Relaxed structures: TaRe

Films of TaRe with (100) faces were cut to different thicknesses. Each has the bulk's composition, and bare surfaces. The in-plane lattice was held at the bulk's, and all atoms relaxed.

The (100) surface of TaRe (Cmmm), 6.3 Å film, relaxed in LDA:
8
Lattice="4.4065 0 0 0 4.5081 0 0 0 17.7129" pbc="T T F"
Ta 0 2.254 6.517
Re 2.203 0 6.771
Re 2.203 2.254 7.943
Ta 0 0 8.042
Ta 0 2.254 9.67
Re 2.203 0 9.77
Re 2.203 2.254 10.942
Ta 0 0 11.196

The (100) surface of TaRe (Cmmm), 7.9 Å film, relaxed in LDA:
10
Lattice="4.4065 0 0 0 4.5081 0 0 0 19.2839" pbc="T T F"
Ta 0 2.254 6.534
Re 2.203 0 6.732
Ta 0 0 8.038
Re 2.203 2.254 8.002
Re 2.203 0 9.642
Ta 0 2.254 9.642
Ta 0 0 11.246
Re 2.203 2.254 11.282
Re 2.203 0 12.552
Ta 0 2.254 12.75

The (100) surface of TaRe (Cmmm), 9.4 Å film, relaxed in LDA:
12
Lattice="4.4065 0 0 0 4.5081 0 0 0 20.8548" pbc="T T F"
Ta 0 2.254 6.523
Re 2.203 0 6.778
Re 2.203 2.254 7.967
Ta 0 0 8.059
Ta 0 2.254 9.612
Re 2.203 0 9.709
Re 2.203 2.254 11.146
Ta 0 0 11.243
Ta 0 2.254 12.796
Re 2.203 0 12.888
Re 2.203 2.254 14.076
Ta 0 0 14.332

The (100) surface of TaRe (Cmmm), 11.0 Å film, relaxed in LDA:
14
Lattice="4.4065 0 0 0 4.5081 0 0 0 22.4258" pbc="T T F"
Ta 0 2.254 6.531
Re 2.203 0 6.761
Ta 0 0 8.044
Re 2.203 2.254 7.979
Ta 0 2.254 9.623
Re 2.203 0 9.67
Ta 0 0 11.213
Re 2.203 2.254 11.213
Re 2.203 0 12.756
Ta 0 2.254 12.803
Ta 0 0 14.382
Re 2.203 2.254 14.447
Re 2.203 0 15.665
Ta 0 2.254 15.895
